Relaxed structures: MgSnSSe

Films of MgSnSSe with (11-20) faces were cut to different thicknesses. Each has the bulk's composition, and bare surfaces. The in-plane lattice was held at the bulk's, and all atoms relaxed.

MgSnSSe (R3m), relaxed in LDA (GPAW):
{"group": "R3m", "cell": {"a": 3.918, "c": 19.455}, "sites": [["Mg", "3a", 0, 0, 0.9948], ["S", "3a", 0, 0, 0.2613], ["Se", "3a", 0, 0, 0.7417], ["Sn", "3a", 0, 0, 0.5022]]}

The (11-20) surface of MgSnSSe (R3m), 3.9 Å film, relaxed in LDA (GPAW):
8
Lattice="6.8683 -0.0023 0 -2.2326 6.4079 0 0 0 14.9619" pbc="T T F"
Se 1.071 1.919 6.465
Sn 1.23 6.361 6.499
S 3.583 4.508 6.687
Mg 5.705 3.226 7.22
Mg 6.821 0.022 7.742
S 4.7 1.304 8.275
Sn 2.346 3.157 8.463
Se -0.045 5.123 8.497

The (11-20) surface of MgSnSSe (R3m), 5.9 Å film, relaxed in LDA (GPAW):
12
Lattice="6.8683 -0.0023 0 -2.2326 6.4079 0 0 0 16.9237" pbc="T T F"
Sn 4.601 0.267 6.068
Se 0.146 1.42 6.105
S 3.518 4.49 6.722
Mg -1.168 3.397 6.943
Mg 6.86 0.005 8.462
S 4.504 1.529 8.462
Sn 2.153 3.075 8.462
Se 0.019 5.067 8.462
Mg -1.168 3.397 9.98
S 3.518 4.49 10.202
Se 0.146 1.42 10.818
Sn 4.601 0.267 10.855

The (11-20) surface of MgSnSSe (R3m), 7.8 Å film, relaxed in LDA (GPAW):
16
Lattice="6.8683 -0.0023 0 -2.2326 6.4079 0 0 0 18.8856" pbc="T T F"
Se 0.989 1.884 6.21
Sn 1.329 6.238 6.384
S 3.652 4.718 6.461
Mg 5.671 3.185 6.872
Mg 0.013 0.121 7.773
S 4.664 1.357 8.128
Sn 2.347 3.178 8.181
Se -0.122 4.942 8.373
Se 0.994 1.738 10.513
Sn 1.231 6.382 10.705
S 3.548 4.561 10.758
Mg -1.103 3.325 11.112
Mg 4.554 6.389 12.013
S 4.768 1.514 12.424
Sn 2.445 3.034 12.501
Se -0.127 5.088 12.675
